Crystal record: CaLaAgTe3 (Cmcm)

The starting structure is a calculated one from the Alexandria database (agm002203313).

How was it computed?
We optimised the atoms and lattice with plane-wave r2SCAN in our DFT code, keeping the symmetry. For comparison we relaxed it with PBEsol (our DFT code), the machine-learned potential SevenNet-l3i5 and vdW-DF3-opt1 (Quantum ESPRESSO).

Computing times, on virtual CPUs of a shared AMD EPYC server
Method | k-points | One run
r2SCAN (our DFT code) | 6×6×2 | 2 min on 1 CPU
r2SCAN (VASP) | 6×6×2 | not given
PBEsol (our DFT code) | 6×6×2 | 75 s on 1 CPU
vdW-DF3-opt1 (Quantum ESPRESSO) | 6×6×2 | not given
SCAN (VASP) | 6×6×2 | not given
PBE0 (our DFT code) | 3×3×1 | 87 s on 1 CPU
PBE0 (VASP) | 4×4×1 | not given
HSE06 (VASP) | 3×3×1 | not given
SevenNet-l3i5 | n/a | under 1 s on 1 CPU
One run is the wall time to compute the 12-atom cell from scratch, at fixed geometry with those k-points, plus any analysis of its bands, orbitals and charges, which differs between methods. Semilocal runs correct the energies, forces and stresses of PBE0 (our DFT code) and HSE06 (VASP) for a coarse k-mesh, and a single run's time leaves them out.

vdW-DF3-opt1 is a nonlocal van der Waals functional of the third generation, whose exchange and kernel were fitted together to molecular dimers.

Where are the atoms?
data_CaLaAgTe3
_symmetry_space_group_name_H-M 'Cmcm'
_symmetry_Int_Tables_number 63
_cell_length_a 4.429
_cell_length_b 14.627
_cell_length_c 11.876
_cell_angle_alpha 90
_cell_angle_beta 90
_cell_angle_gamma 90
loop_
_atom_site_label
_atom_site_fract_x
_atom_site_fract_y
_atom_site_fract_z
Ca1 0 0.2364 0.25
Ag1 0 0.5213 0.25
Te1 0 0.0996 0.75
Te2 0 0.6479 0.0738
La1 0 0 0

Ca has 6 Te at 3.27 to 3.31 Å.

What does the calculation predict?
Property | r2SCAN | PBEsol | SevenNet-l3i5 | vdW-DF3-opt1
Formation energy (eV/atom) | −1.414 | −1.198 | −1.233 | −1.244
Bulk modulus (GPa) | n/a | 39 | 32 | 41
Shear modulus (GPa) | n/a | 11 | 11 | 15

What is known of its stability?
At 0 K, PBEsol finds no imaginary vibration at the zone centre, though SevenNet-l3i5 finds a vibration that is very soft or unstable.